Tetragonal Pb2BiPO6 from first principles

This crystal was modelled from Pb2BiVO6 (P4/mmm; itself made from PbTiO3 by substitution) by replacing V by P.

PBEsol: plane-wave DFT, gave the structure
MACE-MPA-0: machine-learned potential, relaxed for itself

Computing times, on virtual CPUs of a shared Intel Xeon (Granite Rapids) server
Method | k-points | One run
PBEsol | 8×8×4 | 78 s on 1 CPU
r2SCAN | 8×8×4 | 48 s on 1 CPU
HSE06 | 4×4×2 | 2.8 min on 1 CPU
MACE-MPA-0 | n/a | under 1 s on 1 CPU
One run is the wall time to compute the 10-atom cell from scratch, at fixed geometry with those k-points, plus any analysis of its bands, orbitals and charges, which differs between methods.

A machine-learned potential finds that this structure, once disturbed, distorts and gains at least 554 meV per atom. The density of states is a broadened average over interpolated bands, and can be 20% or more from the value at the Fermi level itself. The formation energy's elemental references include orthorhombic P.

The crystal is tetragonal, P4/mmm (No. 123), with a = 4.231 Å, c = 7.828 Å. Its sites are O 2f (0, 1/2, 0), 2h (1/2, 1/2, 0.202), 2e (0, 1/2, 1/2); P 1c (1/2, 1/2, 0); Pb 2g (0, 0, 0.222); Bi 1d (1/2, 1/2, 1/2).

Property | PBEsol | MACE-MPA-0
Formation energy (eV/atom) | −1.063 | n/a
Volume per atom (Å³) | 14.02 | 14.51
Density of states at E_F (states/eV per atom) | 0.16 | n/a

It has no band gap in PBEsol.

At 0 K, MACE-MPA-0 finds it unstable, with imaginary vibration at the zone centre (down to 575i cm⁻¹).